Relaxed structures: Na2S

Films of Na2S with (110) faces were cut to different thicknesses. Each has the bulk's composition, and bare surfaces. The in-plane lattice was held at the bulk's, and all atoms relaxed.

Na2S (Fm-3m), relaxed in LDA (GPAW):
{"group": "Fm-3m", "cell": {"a": 6.386}, "sites": [["Na", "8c", 0.25, 0.25, 0.25], ["S", "4a", 0, 0, 0]]}

The (110) surface of Na2S (Fm-3m), 6.8 Å film, relaxed in LDA (GPAW):
9
Lattice="4.5157 0 0 0 6.3862 0 0 0 17.5107" pbc="T T F"
S 2.258 3.193 6.547
Na 0 1.729 6.56
Na 0 4.657 6.56
S 0 0 8.755
Na 2.258 1.61 8.755
Na 2.258 4.776 8.755
Na 0 1.729 10.95
S 2.258 3.193 10.964
Na 0 4.657 10.95

The (110) surface of Na2S (Fm-3m), 11.3 Å film, relaxed in LDA (GPAW):
15
Lattice="4.5157 0 0 0 6.3862 0 0 0 22.0213" pbc="T T F"
Na 0 1.728 6.548
Na 0 4.659 6.548
S 2.258 3.193 6.567
S 0 0 8.703
Na 2.258 1.603 8.758
Na 2.258 4.784 8.758
Na 0 1.599 11.011
S 2.258 3.193 11.011
Na 0 4.787 11.011
S 0 0 13.318
Na 2.258 1.603 13.263
Na 2.258 4.784 13.263
Na 0 1.728 15.473
S 2.258 3.193 15.455
Na 0 4.659 15.473

The (110) surface of Na2S (Fm-3m), 15.8 Å film, relaxed in LDA (GPAW):
21
Lattice="4.5157 0 0 0 6.3862 0 0 0 26.532" pbc="T T F"
Na 0 1.728 6.541
Na 0 4.659 6.541
S 2.258 3.193 6.565
S 0 0 8.689
Na 2.258 1.602 8.755
Na 2.258 4.784 8.755
Na 0 1.598 10.996
S 2.258 3.193 11.021
Na 0 4.788 10.996
S 0 0 13.266
Na 2.258 1.598 13.266
Na 2.258 4.788 13.266
Na 0 1.598 15.536
S 2.258 3.193 15.511
Na 0 4.788 15.536
S 0 0 17.843
Na 2.258 1.602 17.777
Na 2.258 4.784 17.777
Na 0 1.728 19.991
S 2.258 3.193 19.967
Na 0 4.659 19.991

The (110) surface of Na2S (Fm-3m), 20.3 Å film, relaxed in LDA (GPAW):
27
Lattice="4.5157 0 0 0 6.3862 0 0 0 31.0426" pbc="T T F"
Na 0 1.728 6.534
Na 0 4.659 6.534
S 2.258 3.193 6.56
S 0 0 8.682
Na 2.258 1.602 8.75
Na 2.258 4.785 8.75
Na 0 1.598 10.988
S 2.258 3.193 11.017
Na 0 4.788 10.988
S 0 0 13.252
Na 2.258 1.598 13.263
Na 2.258 4.788 13.263
Na 0 1.596 15.521
S 2.258 3.193 15.521
Na 0 4.79 15.521
S 0 0 17.791
Na 2.258 1.598 17.78
Na 2.258 4.788 17.78
S 2.258 3.193 20.025
Na 0 1.598 20.054
Na 0 4.788 20.054
Na 2.258 1.602 22.293
Na 2.258 4.785 22.293
S 0 0 22.361
Na 0 1.728 24.509
S 2.258 3.193 24.483
Na 0 4.659 24.509
